Relaxed structures: BeZnO2

Biaxial strain was applied to BeZnO2 in the (0001) plane. Positive strain is tensile. The atoms and the rest of the lattice relaxed, so that the only stress is the imposed one.

BeZnO2 (P3m1), -1.5% biaxial strain in the (0001) plane, relaxed in PBE (VASP):
{"group": "P3m1", "cell": {"a": 2.927, "c": 5.051}, "sites": [["Be", "1a", 0, 0, 0.5104], ["O", "1a", 0, 0, 0.826], ["O", "1c", "2/3", "1/3", 0.4039], ["Zn", "1c", "2/3", "1/3", 0.0148]]}

BeZnO2 (P3m1), -0.75% biaxial strain in the (0001) plane, relaxed in PBE (VASP):
{"group": "P3m1", "cell": {"a": 2.949, "c": 5.032}, "sites": [["Be", "1a", 0, 0, 0.5103], ["O", "1a", 0, 0, 0.8271], ["O", "1c", "2/3", "1/3", 0.4043], ["Zn", "1c", "2/3", "1/3", 0.0133]]}

BeZnO2 (P3m1), +0.75% biaxial strain in the (0001) plane, relaxed in PBE (VASP):
{"group": "P3m1", "cell": {"a": 2.994, "c": 4.994}, "sites": [["Be", "1a", 0, 0, 0.5103], ["O", "1a", 0, 0, 0.8295], ["O", "1c", "2/3", "1/3", 0.4051], ["Zn", "1c", "2/3", "1/3", 0.0101]]}

BeZnO2 (P3m1), +1.5% biaxial strain in the (0001) plane, relaxed in PBE (VASP):
{"group": "P3m1", "cell": {"a": 3.016, "c": 4.974}, "sites": [["Be", "1a", 0, 0, 0.5102], ["O", "1a", 0, 0, 0.8308], ["O", "1c", "2/3", "1/3", 0.4055], ["Zn", "1c", "2/3", "1/3", 0.0086]]}

BeZnO2 (P3m1), +1.5% biaxial strain in the (0001) plane, other dimensions held, relaxed in PBE (VASP):
{"group": "P3m1", "cell": {"a": 3.016, "c": 5.013}, "sites": [["Be", "1a", 0, 0, 0.5108], ["O", "1a", 0, 0, 0.8302], ["O", "1c", "2/3", "1/3", 0.4048], ["Zn", "1c", "2/3", "1/3", 0.0091]]}
